Relaxed structures: Ge3Si7C2

In Ge3Si7C2, one C atom in 6 (next to 2 Ge and 2 Si) was replaced by B, N or S. All runs used one cell of 36 atoms, in which the atoms and the lattice relaxed.

Ge3Si7C2 (Cm), relaxed in r2SCAN:
{"group": "Cm", "cell": {"a": 12.089, "b": 3.617, "c": 10.333, "beta": 114.88}, "sites": [["C", "2a", 0.0036, 0, 0.7507], ["C", "2a", 0.4932, 0, 0.1129], ["Ge", "2a", 0.1535, 0, 0.9418], ["Ge", "2a", 0.3422, 0, 0.4291], ["Ge", "2a", 0.4915, 0.5, 0.2195], ["Si", "2a", 0.008, 0.5, 0.6592], ["Si", "2a", 0.1365, 0.5, 0.0787], ["Si", "2a", 0.1574, 0, 0.4537], ["Si", "2a", 0.1722, 0.5, 0.5979], ["Si", "2a", 0.3225, 0.5, 0.279], ["Si", "2a", 0.3551, 0, 0.9322], ["Si", "2a", 0.3641, 0.5, 0.7953]]}

Ge3Si7C2 (Cm), relaxed in PBEsol:
{"group": "Cm", "cell": {"a": 12.06, "b": 3.603, "c": 10.315, "beta": 114.88}, "sites": [["C", "2a", 0.0045, 0, 0.7502], ["C", "2a", 0.4924, 0, 0.1132], ["Ge", "2a", 0.1537, 0, 0.9406], ["Ge", "2a", 0.3433, 0, 0.4309], ["Ge", "2a", 0.4907, 0.5, 0.218], ["Si", "2a", 0.0089, 0.5, 0.6619], ["Si", "2a", 0.1354, 0.5, 0.0787], ["Si", "2a", 0.1565, 0, 0.4529], ["Si", "2a", 0.1724, 0.5, 0.5987], ["Si", "2a", 0.3218, 0.5, 0.2784], ["Si", "2a", 0.3552, 0, 0.932], ["Si", "2a", 0.3652, 0.5, 0.7947]]}

B substituting for C (next to 2 Ge and 2 Si) in Ge3Si7C2 (Cm), 1 in 6, relaxed in r2SCAN:
36
Lattice="6.0761 -5.3731 -0.0041 -6.0761 -5.3731 0.0041 4.4255 0 -9.4646" pbc="T T T"
Ge 2.263 -7.17 -8.893
Ge 8.373 -5.373 -8.88
Ge 2.263 -3.577 -8.893
Si 5.874 -8.947 -8.831
Si 5.923 -5.373 -8.782
Si 5.874 -1.799 -8.831
Si 5.167 -7.162 -7.504
Si -0.894 -5.373 -7.503
Si 5.167 -3.584 -7.504
C 3.276 -7.162 -7.114
C 9.378 -5.373 -7.112
C 3.276 -3.585 -7.114
Si 2.824 -8.959 -6.233
Si 2.814 -5.373 -6.24
Si 2.824 -1.787 -6.233
Si 6.63 -7.166 -5.671
Si 0.569 -5.373 -5.656
Si 6.63 -3.58 -5.671
Si 0.139 -7.176 -4.281
Si 6.141 -5.373 -4.295
Si 0.139 -3.57 -4.281
Ge 3.873 -8.967 -4.085
Ge 3.802 -5.373 -4.066
Ge 3.873 -1.779 -4.085
Si 3.378 -7.196 -2.649
Si -2.725 -5.373 -2.64
Si 3.378 -3.551 -2.649
Ge 1.08 -7.194 -2.078
Ge -5.027 -5.373 -2.085
Ge 1.08 -3.553 -2.078
C 0.576 -8.979 -1.07
B 0.595 -5.373 -1.086
C 0.576 -1.767 -1.07
Si -1.306 -8.956 -0.773
Si -1.366 -5.373 -0.761
Si -1.306 -1.79 -0.773

B substituting for C (next to 2 Ge and 2 Si) in Ge3Si7C2 (Cm), 1 in 6, relaxed in PBEsol:
36
Lattice="6.065 -5.3461 -0.0066 -6.065 -5.3461 0.0066 4.4213 0 -9.4607" pbc="T T T"
Ge 2.258 -7.134 -8.883
Ge 8.356 -5.346 -8.872
Ge 2.258 -3.559 -8.883
Si 5.866 -8.903 -8.828
Si 5.912 -5.346 -8.78
Si 5.866 -1.789 -8.828
Si 5.147 -7.127 -7.499
Si -0.901 -5.346 -7.494
Si 5.147 -3.565 -7.499
C 3.262 -7.127 -7.107
C 9.354 -5.346 -7.108
C 3.262 -3.566 -7.107
Si 2.808 -5.346 -6.253
Si 2.82 -8.915 -6.245
Si 2.82 -1.777 -6.245
Si 6.619 -7.129 -5.68
Si 0.57 -5.346 -5.659
Si 6.619 -3.563 -5.68
Si 0.156 -7.142 -4.27
Si 6.13 -5.346 -4.29
Si 0.156 -3.55 -4.27
Ge 3.873 -8.924 -4.1
Ge 3.784 -5.346 -4.073
Ge 3.873 -1.769 -4.1
Si 3.377 -7.165 -2.643
Si -2.715 -5.346 -2.634
Si 3.377 -3.527 -2.643
Ge 1.082 -7.163 -2.061
Ge -5.016 -5.346 -2.075
Ge 1.082 -3.529 -2.061
C 0.584 -8.937 -1.072
B 0.603 -5.346 -1.089
C 0.584 -1.755 -1.072
Si -1.294 -8.912 -0.77
Si -1.352 -5.346 -0.759
Si -1.294 -1.78 -0.77

N substituting for C (next to 2 Ge and 2 Si) in Ge3Si7C2 (Cm), 1 in 6, relaxed in r2SCAN:
36
Lattice="6.0151 -5.5006 0.0317 -6.0151 -5.5006 -0.0317 4.3252 0 -9.2793" pbc="T T T"
Ge 2.253 -7.326 -8.764
Ge 2.253 -3.676 -8.764
Si 5.742 -5.501 -8.673
Ge 8.224 -5.501 -8.724
Si 5.784 -9.189 -8.627
Si 5.784 -1.812 -8.627
Si 5.07 -7.333 -7.403
Si -0.942 -5.501 -7.383
Si 5.07 -3.668 -7.403
C 3.201 -7.336 -6.967
C 3.201 -3.665 -6.967
C 9.204 -5.501 -6.931
Si 2.755 -9.166 -6.133
Si 2.76 -5.501 -6.129
Si 2.755 -1.835 -6.133
Si 6.52 -7.323 -5.538
Si 0.514 -5.501 -5.523
Si 6.52 -3.678 -5.538
Si 0.066 -7.353 -4.22
Si 6.088 -5.501 -4.189
Si 0.066 -3.648 -4.22
Ge 3.737 -9.163 -3.97
Ge 3.736 -5.501 -3.961
Ge 3.737 -1.838 -3.97
Si 3.34 -7.332 -2.573
Si -2.643 -5.501 -2.617
Si 3.34 -3.669 -2.573
Ge -4.95 -5.501 -2.055
Ge 1.042 -7.474 -2.021
Ge 1.042 -3.527 -2.021
C 0.576 -9.226 -1.041
N 0.563 -5.501 -1.026
C 0.576 -1.775 -1.041
Si -1.305 -9.181 -0.726
Si -1.248 -5.501 -0.747
Si -1.305 -1.82 -0.726

N substituting for C (next to 2 Ge and 2 Si) in Ge3Si7C2 (Cm), 1 in 6, relaxed in PBEsol:
36
Lattice="5.9989 -5.4878 0.0364 -5.9989 -5.4878 -0.0364 4.3062 0 -9.2494" pbc="T T T"
Ge 2.236 -7.308 -8.731
Ge 8.19 -5.488 -8.682
Ge 2.236 -3.668 -8.731
Si 5.762 -9.17 -8.595
Si 5.72 -5.488 -8.644
Si 5.762 -1.805 -8.595
Si 5.036 -7.316 -7.378
Si -0.958 -5.488 -7.353
Si 5.036 -3.66 -7.378
C 3.175 -7.318 -6.94
C 9.161 -5.488 -6.897
C 3.175 -3.657 -6.94
Si 2.742 -9.143 -6.136
Si 2.748 -5.488 -6.133
Si 2.742 -1.832 -6.136
Si 6.497 -7.306 -5.525
Si 0.507 -5.488 -5.508
Si 6.497 -3.669 -5.525
Si 0.066 -7.339 -4.199
Si 6.077 -5.488 -4.167
Si 0.066 -3.637 -4.199
Ge 3.713 -9.139 -3.968
Ge 3.718 -5.488 -3.962
Ge 3.713 -1.837 -3.968
Si 3.337 -7.312 -2.557
Si -2.631 -5.488 -2.61
Si 3.337 -3.664 -2.557
Ge 1.04 -7.449 -1.998
Ge -4.934 -5.488 -2.042
Ge 1.04 -3.527 -1.998
C 0.584 -9.208 -1.038
N 0.578 -5.488 -1.038
C 0.584 -1.767 -1.038
Si -1.289 -9.161 -0.72
Si -1.232 -5.488 -0.747
Si -1.289 -1.814 -0.72

S substituting for C (next to 2 Ge and 2 Si) in Ge3Si7C2 (Cm), 1 in 6, relaxed in r2SCAN:
36
Lattice="6.0393 -5.6451 0.0446 -6.0393 -5.6451 -0.0446 4.3228 0 -9.2516" pbc="T T T"
Ge 2.216 -7.576 -8.707
Ge 8.297 -5.645 -8.65
Ge 2.216 -3.715 -8.707
Si 5.767 -9.448 -8.57
Si 5.767 -1.842 -8.57
Si 5.858 -5.645 -8.396
Si 5.052 -7.566 -7.364
Si 5.052 -3.724 -7.364
Si -0.935 -5.645 -7.321
C 3.191 -7.533 -6.935
C 9.26 -5.645 -6.871
C 3.191 -3.757 -6.935
Si 2.778 -9.424 -6.132
Si 2.777 -5.645 -6.143
Si 2.778 -1.866 -6.132
Si 6.543 -7.504 -5.527
Si 0.555 -5.645 -5.473
Si 6.543 -3.786 -5.527
Si 0.104 -7.58 -4.246
Si 6.047 -5.645 -4.193
Si 0.104 -3.71 -4.246
Ge 3.797 -9.405 -3.974
Ge 3.797 -1.885 -3.974
Ge 3.68 -5.645 -3.932
Si -2.723 -5.645 -2.694
Si 3.365 -7.563 -2.584
Si 3.365 -3.727 -2.584
Ge 1.081 -7.963 -2.088
Ge -5.024 -5.645 -2.078
Ge 1.081 -3.327 -2.088
S 0.632 -5.645 -1.204
C 0.563 -9.574 -1.021
C 0.563 -1.716 -1.021
Si -1.325 -9.435 -0.719
Si -1.555 -5.645 -0.694
Si -1.325 -1.855 -0.719

S substituting for C (next to 2 Ge and 2 Si) in Ge3Si7C2 (Cm), 1 in 6, relaxed in PBEsol:
36
Lattice="6.0196 -5.6372 0.0509 -6.0196 -5.6372 -0.0509 4.2988 0 -9.2141" pbc="T T T"
Ge 2.197 -7.569 -8.666
Ge 2.197 -3.706 -8.666
Ge 8.254 -5.637 -8.597
Si 5.739 -9.441 -8.527
Si 5.739 -1.834 -8.527
Si 5.819 -5.637 -8.355
Si 5.01 -7.561 -7.335
Si -0.951 -5.637 -7.281
Si 5.01 -3.714 -7.335
C 3.158 -7.527 -6.896
C 3.158 -3.747 -6.896
C 9.211 -5.637 -6.824
Si 2.763 -9.411 -6.128
Si 2.765 -5.637 -6.148
Si 2.763 -1.863 -6.128
Si 6.513 -7.489 -5.512
Si 0.552 -5.637 -5.451
Si 6.513 -3.785 -5.512
Si 0.107 -7.573 -4.23
Si 6.021 -5.637 -4.17
Si 0.107 -3.702 -4.23
Ge 3.773 -9.39 -3.967
Ge 3.773 -1.885 -3.967
Ge 3.644 -5.637 -3.927
Si -2.706 -5.637 -2.686
Si 3.364 -7.548 -2.567
Si 3.364 -3.727 -2.567
Ge 1.083 -7.96 -2.074
Ge -5.004 -5.637 -2.073
Ge 1.083 -3.314 -2.074
S 0.646 -5.637 -1.215
C 0.569 -9.568 -1.012
C 0.569 -1.706 -1.012
Si -1.312 -9.426 -0.708
Si -1.537 -5.637 -0.687
Si -1.312 -1.848 -0.708
